Relaxed structures: Ca2Ni3AlSi4

In Ca2Ni3AlSi4, one Al atom in 4 was replaced by Sn, Hg or Tl. All runs used one cell of 40 atoms, in which the atoms and the lattice relaxed.

Ca2Ni3AlSi4 (P-4m2), relaxed in r2SCAN:
{"group": "P-4m2", "cell": {"a": 3.944, "c": 10.012}, "sites": [["Al", "1b", 0.5, 0.5, 0], ["Ca", "2g", 0, 0.5, 0.2595], ["Ni", "1a", 0, 0, 0], ["Ni", "2g", 0, 0.5, 0.6207], ["Si", "1c", 0.5, 0.5, 0.5], ["Si", "1d", 0, 0, 0.5], ["Si", "2g", 0, 0.5, 0.8522]]}

Ca2Ni3AlSi4 (P-4m2), relaxed in PBEsol:
{"group": "P-4m2", "cell": {"a": 3.92, "c": 9.981}, "sites": [["Al", "1b", 0.5, 0.5, 0], ["Ca", "2g", 0, 0.5, 0.2593], ["Ni", "1a", 0, 0, 0], ["Ni", "2g", 0, 0.5, 0.6214], ["Si", "1c", 0.5, 0.5, 0.5], ["Si", "1d", 0, 0, 0.5], ["Si", "2g", 0, 0.5, 0.851]]}

Ca2Ni3AlSi4 (P-4m2), relaxed in r2SCAN+SOC:
{"group": "P-4m2", "cell": {"a": 3.946, "c": 10.006}, "sites": [["Al", "1b", 0.5, 0.5, 0], ["Ca", "2g", 0, 0.5, 0.2594], ["Ni", "1a", 0, 0, 0], ["Ni", "2g", 0, 0.5, 0.6206], ["Si", "1c", 0.5, 0.5, 0.5], ["Si", "1d", 0, 0, 0.5], ["Si", "2g", 0, 0.5, 0.8522]]}

Sn substituting for Al in Ca2Ni3AlSi4 (P-4m2), 1 in 4, relaxed in r2SCAN:
{"group": "I-4m2", "cell": {"a": 7.918, "c": 20.121}, "sites": [["Al", "2b", 0, 0, 0.5], ["Al", "4f", 0, 0.5, 0.5009], ["Ca", "8i", 0, 0.2465, 0.3691], ["Ca", "8i", 0, 0.2506, 0.869], ["Ni", "8g", 0.2438, 0.2438, 0.5], ["Ni", "8i", 0, 0.2501, 0.1903], ["Ni", "8i", 0, 0.2503, 0.69], ["Si", "2c", 0, 0.5, 0.25], ["Si", "2d", 0, 0.5, 0.75], ["Si", "4e", 0, 0, 0.2499], ["Si", "8h", 0.2499, 0.2501, 0.75], ["Si", "8i", 0, 0.25, 0.5744], ["Si", "8i", 0, 0.2602, 0.0771], ["Sn", "2a", 0, 0, 0]]}

Sn substituting for Al in Ca2Ni3AlSi4 (P-4m2), 1 in 4, relaxed in PBEsol:
{"group": "I-4m2", "cell": {"a": 7.867, "c": 20.059}, "sites": [["Al", "2b", 0, 0, 0.5], ["Al", "4f", 0, 0.5, 0.5011], ["Ca", "8i", 0, 0.2465, 0.3691], ["Ca", "8i", 0, 0.2503, 0.8692], ["Ni", "8g", 0.2441, 0.2441, 0.5], ["Ni", "8i", 0, 0.25, 0.1901], ["Ni", "8i", 0, 0.2504, 0.6896], ["Si", "2c", 0, 0.5, 0.25], ["Si", "2d", 0, 0.5, 0.75], ["Si", "4e", 0, 0, 0.25], ["Si", "8h", 0.2498, 0.2502, 0.75], ["Si", "8i", 0, 0.2498, 0.575], ["Si", "8i", 0, 0.2606, 0.0776], ["Sn", "2a", 0, 0, 0]]}

Hg substituting for Al in Ca2Ni3AlSi4 (P-4m2), 1 in 4, relaxed in r2SCAN:
{"group": "I-4m2", "cell": {"a": 7.948, "c": 19.919}, "sites": [["Al", "2b", 0, 0, 0.5], ["Al", "4f", 0, 0.5, 0.5002], ["Ca", "8i", 0, 0.248, 0.3698], ["Ca", "8i", 0, 0.2496, 0.8704], ["Hg", "2a", 0, 0, 0], ["Ni", "8g", 0.2424, 0.2424, 0.5], ["Ni", "8i", 0, 0.2504, 0.6906], ["Ni", "8i", 0, 0.2507, 0.1903], ["Si", "2c", 0, 0.5, 0.25], ["Si", "2d", 0, 0.5, 0.75], ["Si", "4e", 0, 0, 0.2496], ["Si", "8h", 0.2499, 0.2501, 0.25], ["Si", "8i", 0, 0.2502, 0.5743], ["Si", "8i", 0, 0.2566, 0.0754]]}

Hg substituting for Al in Ca2Ni3AlSi4 (P-4m2), 1 in 4, relaxed in PBEsol:
{"group": "I-4m2", "cell": {"a": 7.896, "c": 19.853}, "sites": [["Al", "2b", 0, 0, 0.5], ["Al", "4f", 0, 0.5, 0.5004], ["Ca", "8i", 0, 0.2482, 0.3699], ["Ca", "8i", 0, 0.2498, 0.8704], ["Hg", "2a", 0, 0, 0], ["Ni", "8g", 0.2431, 0.2431, 0.5], ["Ni", "8i", 0, 0.2502, 0.6903], ["Ni", "8i", 0, 0.2506, 0.19], ["Si", "2c", 0, 0.5, 0.25], ["Si", "2d", 0, 0.5, 0.75], ["Si", "4e", 0, 0, 0.2496], ["Si", "8h", 0.2498, 0.2502, 0.25], ["Si", "8i", 0, 0.25, 0.5749], ["Si", "8i", 0, 0.2563, 0.0756]]}

Tl substituting for Al in Ca2Ni3AlSi4 (P-4m2), 1 in 4, relaxed in r2SCAN:
{"group": "I-4m2", "cell": {"a": 7.949, "c": 20.025}, "sites": [["Al", "2b", 0, 0, 0.5], ["Al", "4f", 0, 0.5, 0.5006], ["Ca", "8i", 0, 0.2463, 0.369], ["Ca", "8i", 0, 0.2499, 0.8695], ["Ni", "8g", 0.2404, 0.2404, 0.5], ["Ni", "8i", 0, 0.2505, 0.1909], ["Ni", "8i", 0, 0.2506, 0.6904], ["Si", "2c", 0, 0.5, 0.25], ["Si", "2d", 0, 0.5, 0.75], ["Si", "4e", 0, 0, 0.2498], ["Si", "8h", 0.2496, 0.2504, 0.75], ["Si", "8i", 0, 0.2499, 0.5744], ["Si", "8i", 0, 0.2614, 0.0773], ["Tl", "2a", 0, 0, 0]]}

Tl substituting for Al in Ca2Ni3AlSi4 (P-4m2), 1 in 4, relaxed in PBEsol:
{"group": "I-4m2", "cell": {"a": 7.898, "c": 19.961}, "sites": [["Al", "2b", 0, 0, 0.5], ["Al", "4f", 0, 0.5, 0.5009], ["Ca", "8i", 0, 0.2465, 0.3692], ["Ca", "8i", 0, 0.2498, 0.8696], ["Ni", "8g", 0.2411, 0.2411, 0.5], ["Ni", "8i", 0, 0.2504, 0.1906], ["Ni", "8i", 0, 0.2506, 0.6901], ["Si", "2c", 0, 0.5, 0.25], ["Si", "2d", 0, 0.5, 0.75], ["Si", "4e", 0, 0, 0.2498], ["Si", "8h", 0.2496, 0.2504, 0.75], ["Si", "8i", 0, 0.2497, 0.5751], ["Si", "8i", 0, 0.2614, 0.0775], ["Tl", "2a", 0, 0, 0]]}

Tl substituting for Al in Ca2Ni3AlSi4 (P-4m2), 1 in 4, relaxed in r2SCAN+SOC:
{"group": "I-4m2", "cell": {"a": 7.948, "c": 20.014}, "sites": [["Al", "2b", 0, 0, 0.5], ["Al", "4f", 0, 0.5, 0.5006], ["Ca", "8i", 0, 0.2465, 0.3691], ["Ca", "8i", 0, 0.2498, 0.8697], ["Ni", "8g", 0.2405, 0.2405, 0.5], ["Ni", "8i", 0, 0.2505, 0.1908], ["Ni", "8i", 0, 0.2506, 0.6905], ["Si", "2c", 0, 0.5, 0.25], ["Si", "2d", 0, 0.5, 0.75], ["Si", "4e", 0, 0, 0.2498], ["Si", "8h", 0.2497, 0.2503, 0.75], ["Si", "8i", 0, 0.2501, 0.5744], ["Si", "8i", 0, 0.2611, 0.0771], ["Tl", "2a", 0, 0, 0]]}
